Cubic Li12SbAs3 from first principles

This crystal was built from Li3Sb (Fm-3m) by replacing 75% of the Sb by As in an ordered pattern.

Method
We optimised the atoms and lattice with plane-wave PBEsol in VASP, keeping the symmetry. We then ran the hybrid HSE06 (VASP) on the result. For comparison we relaxed it with the machine-learned potential PET-OMat-S+D3(BJ).

Computing times, on virtual CPUs of a shared AMD EPYC server
Method | k-points | One run
PBEsol (VASP) | 4×4×4 | 51 s on 1 CPU
r2SCAN (VASP) | 4×4×4 | 2.5 min on 1 CPU
M08-SO (VASP) | 2×2×2 | 8.7 min on 1 CPU
HSE06 (VASP) | 2×2×2 | 5.6 min on 1 CPU
PET-OMat-S+D3(BJ) | n/a | under 1 s on 1 CPU
One run is the wall time to compute the 16-atom cell from scratch, at fixed geometry with those k-points, plus any analysis of its bands, orbitals and charges, which differs between methods.

Spin-orbit coupling is left out of the properties listed below, though the crystal holds Sb.

Structure
The crystal is cubic (Pm-3m). Its primitive cell in fractional coordinates:
a, b, c = 6.189, 6.189, 6.189 Å; α, β, γ = 90°, 90°, 90°
Li 0 0 0
Li 0 0.5 0.5
Li 0.5 0 0.5
Li 0.5 0.5 0
Li 0.2562 0.2562 0.2438
Li 0.2562 0.7438 0.7562
Li 0.7438 0.2562 0.7562
Li 0.7438 0.7438 0.2438
Li 0.7438 0.7438 0.7562
Li 0.7438 0.2562 0.2438
Li 0.2562 0.7438 0.2438
Li 0.2562 0.2562 0.7562
As 0.5 0.5 0.5
As 0.5 0 0
As 0 0.5 0
Sb 0 0 0.5

Properties
Property | Method and value
Band gap (eV) | PBEsol gives 0.96, HSE06 gives 1.56
Formation energy (eV/atom) | PBEsol gives −0.682, PET-OMat-S+D3(BJ) gives −0.756
Volume per atom (Å³) | PBEsol gives 14.81, PET-OMat-S+D3(BJ) gives 13.81
Bulk modulus (GPa) | PBEsol gives 39, PET-OMat-S+D3(BJ) gives 43

In PBEsol the gap is nearly direct in this ordered cell; the valence edge is mainly As p and Sb p; the conduction edge is mainly Li s and Li p. M08-SO typically makes a semiconductor's gap 1.7 eV too wide. The hybrid M08-SO in the program VASP disagrees on the band gap, giving 3.83 eV.

Stability
At 0 K, PBEsol finds no imaginary vibration at the zone centre. Its PBEsol energy of mixing from Li3Sb and Li3As in the Fm-3m structure is +9 meV/atom.